InGaSb2O8 (P-1)

InGaSb2O8 was derived from ScSbO4 (P21/c) by replacing Sc by Ga, then replacing 50% of the Ga by In in an ordered pattern.

How was it computed?
We optimised the atoms and lattice with plane-wave r2SCAN in our DFT code, keeping the symmetry. For comparison we relaxed it with the hybrid HSE06 (our DFT code) and PBEsol (our DFT code).

Computing times, on virtual CPUs of a shared AMD EPYC server
Method | k-points | One run
r2SCAN (our DFT code) | 5×6×5 | 86 s on 1 CPU
PBEsol (our DFT code) | 5×6×5 | 60 s on 1 CPU
r2SCAN+D3(BJ) (our DFT code) | 5×6×5 | 43 s on 1 CPU
HSE06 (our DFT code) | 3×4×3 | 71 s on 1 CPU
HSE12s (our DFT code) | 3×4×3 | 82 s on 1 CPU
One run is the wall time to compute the 12-atom cell from scratch, at fixed geometry with those k-points, plus any analysis of its bands, orbitals and charges, which differs between methods. Semilocal runs correct the energies, forces and stresses of HSE06 (our DFT code) and HSE12s (our DFT code) for a coarse k-mesh, and a single run's time leaves them out.

Spin-orbit coupling is left out of the properties listed below, though the crystal holds Sb. The HSE06 k-mesh is coarse, which can put its gap about 0.05 eV off.

What does the calculation predict?
Property | r2SCAN | HSE06 | PBEsol
Band gap (eV) | 1.75 | 2.94 | 0.92
Formation energy (eV/atom) | −1.743 | −1.574 | −1.596
Volume per atom (Å³) | 11.52 | 11.47 | 11.62
Mean static permittivity | 12.4 | n/a | n/a
Bulk modulus (GPa) | n/a | 199 | 181
Harmonic-mean electron mass (m_e) | 0.243 | 0.256 | 0.209

In r2SCAN the gap is direct; the valence edge is mainly O p. The cohesive energies that follow leave out zero-point motion and spin-orbit coupling. Auxiliary-field quantum Monte Carlo (AFQMC, in our DFT code with VASP) gives a cohesive energy of 4.49 ± 0.09 eV/atom at the r2SCAN geometry, while PBEsol gives 4.84, r2SCAN gives 4.46, Hartree-Fock gives 2.32 and the RPA on Hartree-Fock's orbitals gives 3.98.

What is known of its stability?
At 0 K, r2SCAN finds no imaginary vibration at the zone centre. Its r2SCAN energy of mixing from GaSbO4 and InSbO4 in the P21/c structure is +15 meV/atom.

Where are the atoms?
The crystal is triclinic (P-1). Its primitive cell in POSCAR format:
InGaSb2O8
1.0
5.6491 0.0428 -0.0483
0.0361 4.7093 0.0073
-2.0984 -0.0085 5.216
O In Ga Sb
8 1 1 2
Direct
0.1694 0.2006 0.3667
0.8306 0.7994 0.6333
0.8415 0.6659 0.1534
0.1585 0.3341 0.8466
0.3481 0.7112 0.6612
0.6519 0.2888 0.3388
0.6362 0.205 0.8327
0.3638 0.795 0.1673
0 0 0
0 0.5 0.5
0.5 0 0.5
0.5 0.5 0